Sc2Ge2S5 (P-3m1)

This crystal was built from Sc2Ge2Te5 (P-3m1; itself made from Ge2Sb2Te5 by substitution) by replacing Te by S.

Method
Our DFT code relaxed the cell in rVV10, with our DFT code's soft PAW datasets, plane waves to 420 eV, Gaussian smearing of 0.02 eV.

Computing times, on virtual CPUs of a shared Intel Xeon (Granite Rapids) server
Method | k-points | One run
rVV10 (our DFT code) | 8×8×2 | 40 s on 1 CPU
One run is the wall time to compute the 9-atom cell from scratch, at fixed geometry with those k-points, plus any analysis of its bands, orbitals and charges, which differs between methods.

The formation energy's elemental references include the S8 molecule. The geometry comes from the rVV10 functional, which tends to make lattice constants too large, by up to about 3%.

Properties
Property | rVV10
Band gap (eV) | 1.08
Formation energy (eV/atom) | −1.277
Volume per atom (Å³) | 21.40
Bulk modulus (GPa) | 46
Harmonic-mean electron mass (m_e) | 0.380
Harmonic-mean hole mass (m_e) | 0.59
Shear modulus (GPa) | 24
Highest TO phonon at Γ (cm⁻¹) | 337

In rVV10 the gap is direct; the valence edge is mainly S p and Ge s; the conduction edge is mainly Ge p and S s. Local-orbital LDA in the program CP2K disagrees on the band gap, giving 0.71 eV.

Stability
At 0 K, rVV10 finds it unstable, with imaginary vibration at the zone centre (down to 44i cm⁻¹), though local-orbital LDA in the program CP2K finds no imaginary vibration at the zone centre.

Structure
data_Sc2Ge2S5
_symmetry_space_group_name_H-M 'P-3m1'
_symmetry_Int_Tables_number 164
_cell_length_a 3.81
_cell_length_b 3.81
_cell_length_c 15.317
_cell_angle_alpha 90
_cell_angle_beta 90
_cell_angle_gamma 120
loop_
_atom_site_label
_atom_site_fract_x
_atom_site_fract_y
_atom_site_fract_z
Sc1 0 0 0.324
Ge1 0.6667 0.3333 0.1052
S1 0 0 0
S2 0.3333 0.6667 0.2126
S3 0.6667 0.3333 0.4012

Sc has 6 S at 2.50 to 2.78 Å; Ge has 6 S at 2.73 to 2.75 Å.